Relaxed structures: SrAlNbO5

In SrAlNbO5, one Al atom in 4 was replaced by Zn, Cd or Sn. All runs used one cell of 32 atoms, in which the atoms and the lattice relaxed.

SrAlNbO5 (C2/c), relaxed in r2SCAN:
{"group": "C2/c", "cell": {"a": 6.872, "b": 9.131, "c": 7.438, "beta": 114.37}, "sites": [["Al", "4e", 0, 0.3137, 0.25], ["Nb", "4a", 0, 0, 0], ["O", "4e", 0, 0.0639, 0.75], ["O", "8f", 0.0941, 0.2031, 0.1068], ["O", "8f", 0.1978, 0.4355, 0.4062], ["Sr", "4e", 0, 0.3313, 0.75]]}

SrAlNbO5 (C2/c), relaxed in r2SCAN+D3(BJ)-ATM:
{"group": "C2/c", "cell": {"a": 6.843, "b": 9.116, "c": 7.416, "beta": 114.21}, "sites": [["Al", "4e", 0, 0.3137, 0.25], ["Nb", "4a", 0, 0, 0], ["O", "4e", 0, 0.0646, 0.75], ["O", "8f", 0.095, 0.203, 0.107], ["O", "8f", 0.1973, 0.4353, 0.4077], ["Sr", "4e", 0, 0.3318, 0.75]]}

Zn substituting for Al in SrAlNbO5 (C2/c), 1 in 4, spin-polarized, relaxed in r2SCAN:
32
Lattice="-6.9047 0 -0.0059 0.3186 -4.5991 6.8044 0.3186 4.5991 6.8044" pbc="T T T"
O -0.77 -0.555 1.73
O -3.352 -0.6 2.718
Nb -1.598 -0.01 3.4
O -6.664 0.462 3.95
O -1.275 -1.867 4.125
Al -2.35 -2.875 5.101
Sr -5.803 -1.582 5.098
O -2.35 0.604 5.101
Zn -5.803 1.743 5.098
Sr -2.35 3.068 5.101
O -3.425 -1.867 6.077
O -1.47 -3.98 6.162
O -4.941 0.462 6.246
O -0.096 2.797 6.169
Nb -3.103 -0.01 6.803
O -4.808 4.012 7.444
O -6.273 -2.725 7.536
O -1.349 -0.6 7.484
O -2.839 1.865 7.511
Sr -3.924 -3.031 8.497
Al -0.448 -1.726 8.523
O -3.931 -0.555 8.473
Sr -0.458 1.569 8.509
Al -3.934 2.873 8.483
O -1.543 -2.734 9.495
O -5.013 1.874 9.465
O 0.426 -0.587 9.563
Nb -4.693 -0.004 10.217
O -4.286 -1.802 10.837
O -2.912 0.619 10.844
O -5.484 0.571 11.903
Nb 0.629 -0.004 13.594

Zn substituting for Al in SrAlNbO5 (C2/c), 1 in 4, spin-polarized, relaxed in PBEsol:
32
Lattice="-6.8901 0 -0.0008 0.3129 -4.5819 6.8035 0.3129 4.5819 6.8035" pbc="T T T"
O -0.792 -0.554 1.711
O -3.342 -0.584 2.725
Nb -1.572 -0.002 3.408
O -6.659 0.45 3.956
O -1.264 -1.866 4.117
Al -2.349 -2.86 5.102
Sr -5.794 -1.579 5.102
O -2.349 0.595 5.102
Zn -5.794 1.728 5.102
Sr -2.349 3.045 5.102
O -3.434 -1.866 6.088
O -1.472 -3.978 6.158
O -4.929 0.45 6.248
O -0.098 2.775 6.172
Nb -3.127 -0.002 6.796
O -6.262 -2.713 7.531
O -1.356 -0.584 7.48
O -2.833 1.867 7.5
O -4.81 4.012 7.46
Sr -3.919 -3.013 8.51
Al -0.46 -1.716 8.516
O -3.906 -0.554 8.494
Sr -0.466 1.569 8.498
Al -3.926 2.866 8.492
O -1.552 -2.714 9.508
O 0.425 -0.57 9.549
O -5.014 1.869 9.477
Nb -4.689 -0.005 10.218
O -4.287 -1.807 10.837
O -2.914 0.604 10.85
O -5.481 0.564 11.906
Nb 0.616 -0.005 13.594

Zn substituting for Al in SrAlNbO5 (C2/c), 1 in 4, spin-polarized, relaxed in HSE06:
32
Lattice="-6.9233 0 0.0174 0.2965 -4.5986 6.7671 0.2965 4.5986 6.7671" pbc="T T T"
O -0.764 -0.532 1.747
O -3.351 -0.596 2.696
Nb -1.64 -0.025 3.374
O -6.649 0.436 3.958
O -1.306 -1.86 4.105
Al -2.374 -2.878 5.082
Sr -5.835 -1.619 5.091
O -2.374 0.591 5.082
Zn -5.835 1.771 5.091
Sr -2.374 3.064 5.082
O -1.477 -3.98 6.123
O -3.442 -1.86 6.059
O -5.022 0.436 6.223
O -0.124 2.81 6.158
Nb -3.107 -0.025 6.789
Nb 0.285 4.592 6.758
O -4.857 4.026 7.432
O -6.323 -2.723 7.512
O -1.397 -0.596 7.468
O -2.9 1.856 7.463
O -3.983 -0.532 8.416
Al -3.984 2.872 8.444
Sr -3.975 -3.014 8.467
Al -0.467 -1.727 8.487
Sr -0.476 1.585 8.464
O -5.052 1.876 9.436
O -1.551 -2.742 9.467
O 0.406 -0.572 9.498
Nb -4.736 -0.007 10.173
O -4.327 -1.789 10.773
O -2.974 0.619 10.807
O -5.539 0.544 11.858

Cd substituting for Al in SrAlNbO5 (C2/c), 1 in 4, spin-polarized, relaxed in r2SCAN:
32
Lattice="-6.9369 0 0.0146 0.3 -4.632 6.8629 0.3 4.632 6.8629" pbc="T T T"
O -0.805 -0.527 1.754
O -3.357 -0.604 2.708
Nb -1.625 -0.004 3.443
O -6.68 0.305 3.892
O -1.314 -1.878 4.161
Al -2.376 -2.872 5.153
Sr -5.845 -1.656 5.16
O -2.376 0.624 5.153
Cd -5.845 1.792 5.16
Sr -2.376 3.124 5.153
O -3.439 -1.878 6.144
O -1.483 -3.969 6.207
O -5.01 0.305 6.428
O -0.247 2.856 6.368
Nb 0.275 -4.615 6.871
Nb -3.128 -0.004 6.863
O -4.875 4.039 7.523
O -6.33 -2.745 7.633
O -1.395 -0.604 7.597
O -2.921 1.883 7.557
Sr -3.917 -3.03 8.529
Al -0.462 -1.731 8.61
O -3.948 -0.527 8.552
Sr -0.536 1.602 8.639
Al -3.991 2.901 8.558
O -1.531 -2.749 9.611
O 0.422 -0.593 9.645
O -5.06 1.887 9.55
Nb -4.728 0.017 10.297
O -4.205 -1.776 10.8
O -2.97 0.663 10.962
O -5.545 0.497 12.023

Cd substituting for Al in SrAlNbO5 (C2/c), 1 in 4, spin-polarized, relaxed in PBEsol:
32
Lattice="-6.9271 0 0.0248 0.2895 -4.6142 6.851 0.2895 4.6142 6.851" pbc="T T T"
O -0.816 -0.521 1.741
O -3.348 -0.59 2.71
Nb -1.611 0.001 3.446
O -6.676 0.295 3.906
O -1.308 -1.878 4.147
Al -2.38 -2.859 5.148
O -2.38 0.615 5.148
Sr -2.38 3.102 5.148
Sr -5.844 -1.655 5.16
Cd -5.844 1.784 5.16
O -3.453 -1.878 6.148
O -1.487 -3.968 6.195
O -5.012 0.295 6.414
O -0.255 2.829 6.359
Nb -3.15 0.001 6.849
Nb 0.266 -4.598 6.861
O -2.924 1.884 7.538
O -4.881 4.041 7.527
O -6.328 -2.732 7.621
O -1.413 -0.59 7.585
Sr -3.923 -3.01 8.531
Al -0.479 -1.721 8.592
O -3.945 -0.521 8.555
Sr -0.549 1.604 8.616
Al -3.993 2.893 8.554
O -5.07 1.882 9.549
O -1.547 -2.731 9.608
O -6.518 -0.573 9.644
Nb -4.738 0.016 10.285
O -4.216 -1.785 10.787
O -2.984 0.646 10.951
O -5.554 0.492 12.011

Cd substituting for Al in SrAlNbO5 (C2/c), 1 in 4, spin-polarized, relaxed in HSE06:
32
Lattice="-6.9711 0 0.0357 0.2806 -4.6283 6.8158 0.2806 4.6283 6.8158" pbc="T T T"
O -0.8 -0.505 1.765
O -3.378 -0.591 2.685
Nb -1.672 -0.016 3.405
O -6.725 0.29 3.922
O -1.356 -1.875 4.12
Al -2.404 -2.873 5.125
Sr -5.889 -1.68 5.143
O -2.404 0.605 5.125
Cd -5.889 1.803 5.143
Sr -2.404 3.114 5.125
O -3.452 -1.875 6.13
O -1.485 -3.969 6.151
O -0.264 2.863 6.326
O -5.054 0.29 6.364
Nb 0.252 -4.615 6.827
Nb -3.135 -0.016 6.846
O -2.975 1.876 7.508
O -4.938 4.042 7.497
O -6.393 -2.742 7.595
O -1.43 -0.591 7.565
Sr -3.982 -3.01 8.484
O -4.008 -0.505 8.485
Al -4.045 2.898 8.508
Al -0.482 -1.73 8.559
Sr -0.545 1.618 8.582
O -5.105 1.886 9.507
O -1.552 -2.753 9.558
O -6.56 -0.586 9.605
Nb -4.779 0.013 10.239
O -4.263 -1.766 10.74
O -3.042 0.659 10.916
O -5.609 0.482 11.959

Sn substituting for Al in SrAlNbO5 (C2/c), 1 in 4, spin-polarized, relaxed in r2SCAN:
32
Lattice="-6.9474 0 -0.01 0.3246 -4.6253 6.8501 0.3246 4.6253 6.8501" pbc="T T T"
O -0.831 -0.542 1.721
O -3.386 -0.593 2.72
Nb -1.63 -0.002 3.418
O -6.712 0.368 3.979
O -1.298 -1.875 4.139
Al -2.362 -2.87 5.134
Sr -5.836 -1.676 5.129
O -2.362 0.627 5.134
Sn -5.836 1.761 5.129
Sr -2.362 3.124 5.134
O -3.425 -1.875 6.129
O -1.464 -3.963 6.189
O -4.959 0.368 6.279
O -0.197 2.789 6.321
Nb -3.094 -0.002 6.849
Nb 0.292 -4.583 6.903
O -1.338 -0.593 7.547
O -2.907 1.883 7.55
O -4.862 4.03 7.488
O -6.3 -2.731 7.582
Sr -3.851 -3.028 8.453
O -3.893 -0.542 8.546
Al -3.974 2.915 8.536
Al -0.425 -1.71 8.582
Sr -0.548 1.598 8.665
O -5.046 1.895 9.526
O -1.492 -2.743 9.568
O -6.485 -0.596 9.619
Nb -4.691 0.042 10.214
O -4.202 -1.836 10.797
O -2.935 0.662 10.929
O -5.511 0.449 11.979

Sn substituting for Al in SrAlNbO5 (C2/c), 1 in 4, spin-polarized, relaxed in PBEsol:
32
Lattice="-6.94 0 -0.001 0.3154 -4.6093 6.8357 0.3154 4.6093 6.8357" pbc="T T T"
O -0.831 -0.538 1.717
O -3.383 -0.579 2.718
Nb -1.632 -0.001 3.413
O -6.706 0.352 3.97
O -1.295 -1.873 4.122
Al -2.366 -2.86 5.126
Sr -5.836 -1.675 5.126
O -2.366 0.622 5.126
Sn -5.836 1.755 5.126
Sr -2.366 3.108 5.126
O -3.437 -1.873 6.131
O -1.468 -3.96 6.178
O -4.966 0.352 6.281
O -0.214 2.775 6.313
Nb -3.1 -0.001 6.839
Nb 0.283 -4.568 6.887
O -1.348 -0.579 7.534
O -2.906 1.879 7.53
O -4.865 4.028 7.474
O -6.296 -2.718 7.568
Sr -3.863 -3.01 8.445
O -3.9 -0.538 8.536
Al -3.98 2.906 8.522
Al -0.436 -1.704 8.567
Sr -0.553 1.6 8.643
O -5.06 1.891 9.52
O -1.51 -2.73 9.558
O -6.492 -0.581 9.613
Nb -4.7 0.042 10.202
O -4.202 -1.834 10.775
O -2.949 0.649 10.91
O -5.52 0.446 11.962

Sn substituting for Al in SrAlNbO5 (C2/c), 1 in 4, spin-polarized, relaxed in r2SCAN+D3(BJ)-ATM:
32
Lattice="-6.9101 0 -0.0224 0.3352 -4.6182 6.8402 0.3352 4.6182 6.8402" pbc="T T T"
O -0.823 -0.551 1.716
O -3.373 -0.596 2.721
Nb -1.616 -0.002 3.41
O -6.654 0.372 3.941
O -1.275 -1.869 4.135
Al -2.34 -2.865 5.122
Sr -5.795 -1.667 5.11
O -2.34 0.634 5.122
Sn -5.795 1.754 5.11
Sr -2.34 3.126 5.122
O -3.404 -1.869 6.108
O -1.457 -3.954 6.191
O -4.936 0.372 6.28
O -0.186 2.787 6.304
Nb -3.064 -0.002 6.833
Nb 0.304 -4.575 6.894
O -1.307 -0.596 7.522
O -2.871 1.877 7.537
O -4.81 4.02 7.454
O -6.244 -2.727 7.561
Sr -3.812 -3.03 8.429
O -3.857 -0.551 8.527
Al -3.938 2.91 8.515
Al -0.407 -1.709 8.569
Sr -0.532 1.589 8.654
O -1.474 -2.741 9.547
O -5.011 1.891 9.5
O 0.466 -0.598 9.629
Nb -4.648 0.043 10.19
O -4.158 -1.831 10.78
O -2.888 0.665 10.893
O -5.46 0.458 11.951

Sn substituting for Al in SrAlNbO5 (C2/c), 1 in 4, spin-polarized, relaxed in HSE06:
32
Lattice="-6.9922 0 0.0229 0.2943 -4.6097 6.8276 0.2943 4.6097 6.8276" pbc="T T T"
Nb -0.038 0.032 0.05
O -0.846 -0.514 1.725
O -3.395 -0.576 2.705
Nb -1.654 0.001 3.416
O -6.809 0.349 4.045
O -1.349 -1.875 4.114
Al -2.401 -2.861 5.129
Sr -5.897 -1.686 5.141
O -2.401 0.606 5.129
Sn -5.897 1.765 5.141
Sr -2.401 3.099 5.129
O -1.472 -3.961 6.146
O -3.454 -1.875 6.144
O -4.986 0.349 6.237
O -0.233 2.78 6.33
Nb -3.149 0.001 6.843
O -2.981 1.881 7.527
O -4.959 4.028 7.52
O -6.398 -2.723 7.576
O -1.407 -0.576 7.553
Sr -3.924 -3.002 8.449
O -3.956 -0.514 8.534
Al -4.04 2.908 8.532
Al -0.469 -1.702 8.554
Sr -0.584 1.608 8.637
O -5.103 1.887 9.533
O -1.527 -2.729 9.559
O -6.542 -0.582 9.589
Nb -4.764 0.032 10.209
O -4.276 -1.83 10.756
O -3.036 0.648 10.941
O -5.603 0.42 11.968
